Relaxed structures: PdPtTe2Se2

The amount of S in PdPtTe2Se2 was varied, by putting it in place of one Se atom (next to 3 Pt) in cells of 24 and 12 atoms. In each cell the atoms and the lattice relaxed.

S substituting for Se (next to 3 Pt) in PdPtTe2Se2 (P3m1), 12.5% S, relaxed in PBEsol (VASP):
{"group": "P3m1", "cell": {"a": 7.798, "c": 9.77}, "sites": [["Pd", "1b", "1/3", "2/3", 0.4946], ["Pd", "3d", 0.3333, 0.1666, 0.4938], ["Pt", "1b", "1/3", "2/3", 0.996], ["Pt", "3d", 0.328, 0.164, 0.994], ["S", "1a", 0, 0, 0.881], ["Se", "1a", 0, 0, 0.3689], ["Se", "3d", 0.0007, 0.5003, 0.3679], ["Se", "3d", 0.0017, 0.5009, 0.867], ["Te", "1c", "2/3", "1/3", 0.13], ["Te", "1c", "2/3", "1/3", 0.6351], ["Te", "3d", 0.1665, 0.333, 0.6367], ["Te", "3d", 0.167, 0.334, 0.1388]]}

S substituting for Se (next to 3 Pt) in PdPtTe2Se2 (P3m1), 25% S, relaxed in PBEsol (VASP):
12
Lattice="1.9433 -3.3658 0 -3.8865 0 0 0 0 -19.4701" pbc="T T T"
Pt -1.943 -1.122 -19.456
Se 0 -2.244 -18.199
Te 0 0 -15.883
Pd -1.943 -1.122 -14.482
Se 0 -2.244 -13.24
Te 0 0 -10.981
Pt -1.943 -1.122 -9.594
S 0 -2.244 -8.48
Te 0 0 -6.294
Pd -1.943 -1.122 -4.897
Se 0 -2.244 -3.667
Te 0 0 -1.383
